Relaxed structures: BiTeCl

One point defect at a time was put into strained BiTeCl: Bi-on-Te antisite; Bi interstitial; Li interstitial. The perfect cell has 24 atoms. Its lattice was held, and the atoms relaxed.

BiTeCl (P63mc), under -1% of biaxial strain in the (0001) plane (on the ordered crystal's own axes), relaxed in PBE+D3(BJ) (VASP):
{"group": "P6_3mc", "cell": {"a": 4.202, "c": 12.59}, "sites": [["Bi", "2b", "1/3", "2/3", 0.6377], ["Cl", "2a", 0, 0, 0.0012], ["Te", "2b", "1/3", "2/3", 0.2792]]}

A neutral Bi-on-Te antisite in BiTeCl (P63mc), under -1% of biaxial strain in the (0001) plane (on the ordered crystal's own axes), 24-atom cell, spin-polarized, relaxed in PBE+D3(BJ) (VASP):
{"group": "P3m1", "cell": {"a": 8.404, "c": 12.59}, "sites": [["Bi", "1b", "1/3", "2/3", 0.3004], ["Bi", "1b", "1/3", "2/3", 0.6421], ["Bi", "1c", "2/3", "1/3", 0.1356], ["Bi", "3d", 0.1698, 0.3396, 0.1355], ["Bi", "3d", 0.333, 0.1665, 0.6383], ["Cl", "1a", 0, 0, 0.5014], ["Cl", "1a", 0, 0, 0.9954], ["Cl", "3d", 0.0012, 0.5006, 0.501], ["Cl", "3d", 0.5018, 0.0036, 0.997], ["Te", "1c", "2/3", "1/3", 0.7795], ["Te", "3d", 0.1657, 0.3314, 0.781], ["Te", "3d", 0.3326, 0.1663, 0.2773]]}

A neutral Bi interstitial in BiTeCl (P63mc), under -1% of biaxial strain in the (0001) plane (on the ordered crystal's own axes), 24-atom cell, spin-polarized, relaxed in PBE+D3(BJ) (VASP):
25
Lattice="-4.202 7.2781 0 -4.202 -7.2781 0 0 0 12.5903" pbc="T T T"
Cl -2.059 -3.469 0.004
Bi -6.101 -1.135 1.576
Bi -4.043 2.528 1.564
Bi -4.043 -4.764 1.754
Bi -1.929 -1.103 1.754
Te -6.064 1.246 3.385
Te -3.943 4.92 3.385
Te -4.084 -2.3 3.475
Te -2.023 1.362 3.507
Bi -4.139 -7.121 5.861
Cl -3.197 -4.558 6.053
Cl -1.685 -1.939 6.053
Cl -6.366 -3.393 6.452
Cl -4.278 0.222 6.452
Bi -4.078 -2.303 8.09
Bi -2.004 1.351 8.099
Bi -6.259 1.224 8.33
Bi -4.021 5.1 8.33
Te -4.179 -4.699 9.927
Te -2.053 -1.018 9.927
Te -4.126 2.576 9.98
Te -6.037 -1.172 10.08
Cl -6.108 -3.621 12.562
Cl -8.28 0.122 12.575
Cl -3.952 0.113 12.562

A neutral Li interstitial in BiTeCl (P63mc), under -1% of biaxial strain in the (0001) plane (on the ordered crystal's own axes), 24-atom cell, relaxed in PBE+D3(BJ) (VASP):
{"group": "P3m1", "cell": {"a": 8.404, "c": 12.59}, "sites": [["Bi", "1a", 0, 0, 0.1326], ["Bi", "1c", "2/3", "1/3", 0.6411], ["Bi", "3d", 0.1681, 0.3363, 0.6452], ["Bi", "3d", 0.5017, 0.0035, 0.1316], ["Cl", "1b", "1/3", "2/3", 0.5066], ["Cl", "1b", "1/3", "2/3", 0.9957], ["Cl", "3d", 0.3094, 0.1547, 0.4954], ["Cl", "3d", 0.333, 0.1665, 0.997], ["Li", "1a", 0, 0, 0.4274], ["Te", "1a", 0, 0, 0.7839], ["Te", "1c", "2/3", "1/3", 0.2753], ["Te", "3d", 0.1686, 0.3373, 0.2723], ["Te", "3d", 0.5028, 0.0055, 0.7827]]}
